Relaxed structures: Y3CoZn2

Hydrostatic pressure was applied to Y3CoZn2. The atoms and the lattice relaxed at each pressure.

Y3CoZn2 (P4/mmm), spin-polarized, relaxed in PBEsol (VASP):
{"group": "P4/mmm", "cell": {"a": 3.419, "c": 10.5}, "sites": [["Co", "1d", 0.5, 0.5, 0.5], ["Y", "1a", 0, 0, 0], ["Y", "2g", 0, 0, 0.3483], ["Zn", "2h", 0.5, 0.5, 0.171]]}

Y3CoZn2 (P4/mmm), spin-polarized, relaxed in optPBE-vdW (VASP):
{"group": "P4/mmm", "cell": {"a": 3.481, "c": 10.68}, "sites": [["Co", "1d", 0.5, 0.5, 0.5], ["Y", "1a", 0, 0, 0], ["Y", "2g", 0, 0, 0.348], ["Zn", "2h", 0.5, 0.5, 0.1707]]}

Y3CoZn2 (P4/mmm), spin-polarized, relaxed in LDA (GPAW):
{"group": "P4/mmm", "cell": {"a": 3.377, "c": 10.327}, "sites": [["Co", "1d", 0.5, 0.5, 0.5], ["Y", "1a", 0, 0, 0], ["Y", "2g", 0, 0, 0.349], ["Zn", "2h", 0.5, 0.5, 0.1713]]}

Y3CoZn2 (P4/mmm), at 1 GPa, spin-polarized, relaxed in PBEsol (VASP):
{"group": "P4/mmm", "cell": {"a": 3.405, "c": 10.448}, "sites": [["Co", "1d", 0.5, 0.5, 0.5], ["Y", "1a", 0, 0, 0], ["Y", "2g", 0, 0, 0.3481], ["Zn", "2h", 0.5, 0.5, 0.171]]}

Y3CoZn2 (P4/mmm), at 1 GPa, spin-polarized, relaxed in r2SCAN (VASP):
{"group": "P4/mmm", "cell": {"a": 3.484, "c": 10.547}, "sites": [["Co", "1d", 0.5, 0.5, 0.5], ["Y", "1a", 0, 0, 0], ["Y", "2g", 0, 0, 0.345], ["Zn", "2h", 0.5, 0.5, 0.1718]]}

Y3CoZn2 (P4/mmm), at 2 GPa, spin-polarized, relaxed in PBEsol (VASP):
{"group": "P4/mmm", "cell": {"a": 3.392, "c": 10.398}, "sites": [["Co", "1d", 0.5, 0.5, 0.5], ["Y", "1a", 0, 0, 0], ["Y", "2g", 0, 0, 0.348], ["Zn", "2h", 0.5, 0.5, 0.171]]}

Y3CoZn2 (P4/mmm), at 2 GPa, spin-polarized, relaxed in r2SCAN (VASP):
{"group": "P4/mmm", "cell": {"a": 3.468, "c": 10.503}, "sites": [["Co", "1d", 0.5, 0.5, 0.5], ["Y", "1a", 0, 0, 0], ["Y", "2g", 0, 0, 0.3449], ["Zn", "2h", 0.5, 0.5, 0.1716]]}

Y3CoZn2 (P4/mmm), at 3 GPa, spin-polarized, relaxed in PBEsol (VASP):
{"group": "P4/mmm", "cell": {"a": 3.379, "c": 10.352}, "sites": [["Co", "1d", 0.5, 0.5, 0.5], ["Y", "1a", 0, 0, 0], ["Y", "2g", 0, 0, 0.3478], ["Zn", "2h", 0.5, 0.5, 0.171]]}

Y3CoZn2 (P4/mmm), at 3 GPa, spin-polarized, relaxed in optPBE-vdW (VASP):
{"group": "P4/mmm", "cell": {"a": 3.437, "c": 10.518}, "sites": [["Co", "1d", 0.5, 0.5, 0.5], ["Y", "1a", 0, 0, 0], ["Y", "2g", 0, 0, 0.3474], ["Zn", "2h", 0.5, 0.5, 0.1707]]}

Y3CoZn2 (P4/mmm), at 3 GPa, spin-polarized, relaxed in LDA (GPAW):
{"group": "P4/mmm", "cell": {"a": 3.343, "c": 10.184}, "sites": [["Co", "1d", 0.5, 0.5, 0.5], ["Y", "1a", 0, 0, 0], ["Y", "2g", 0, 0, 0.3485], ["Zn", "2h", 0.5, 0.5, 0.1716]]}

Y3CoZn2 (P4/mmm), at 3 GPa, spin-polarized, relaxed in r2SCAN (VASP):
{"group": "P4/mmm", "cell": {"a": 3.453, "c": 10.457}, "sites": [["Co", "1d", 0.5, 0.5, 0.5], ["Y", "1a", 0, 0, 0], ["Y", "2g", 0, 0, 0.3449], ["Zn", "2h", 0.5, 0.5, 0.1718]]}
